Orthorhombic TaNb3Se16I2 from first principles

This crystal was modelled from Ta2Se8I (I422) by replacing 75% of the Ta by Nb in an ordered pattern.

Method
PBEsol: plane-wave DFT (VASP), gave the structure
MACE-MPA-0: machine-learned potential, relaxed for itself

Computing times, on virtual CPUs of a shared server
Method | k-points | One run
PBEsol (VASP) | 3×3×3 | 6.6 min on 2 CPUs
MACE-MPA-0 | n/a | under 1 s on 1 CPU
One run is the wall time to compute the 22-atom cell from scratch, at fixed geometry with those k-points, plus any analysis of its bands, orbitals and charges, which differs between methods.

Spin-orbit coupling is left out of the properties listed below, though the crystal holds I. The formation energy's elemental references include the I2 molecule.

Structure
The crystal is orthorhombic, I222 (No. 23), with a = 9.406 Å, b = 9.460 Å, c = 12.759 Å. Its sites are Se 8k (0.048, 0.283, 0.3711), 8k (0.217, 0.452, 0.1308), 8k (0.121, 0.688, 0.1205), 8k (0.309, 0.123, 0.1200); I 4i (0, 0, 0.1545); Nb 4j (1/2, 0, 0.2461), 2b (1/2, 0, 0); Ta 2d (0, 1/2, 0).

Properties
Property | PBEsol | MACE-MPA-0
Band gap (eV) | 0.13 | n/a
Formation energy (eV/atom) | −0.597 | −0.589
Volume per atom (Å³) | 25.80 | 28.71

The PBEsol gap is so narrow that the bands may be crossed or inverted.

Stability
At 0 K, MACE-MPA-0 finds it unstable against strain.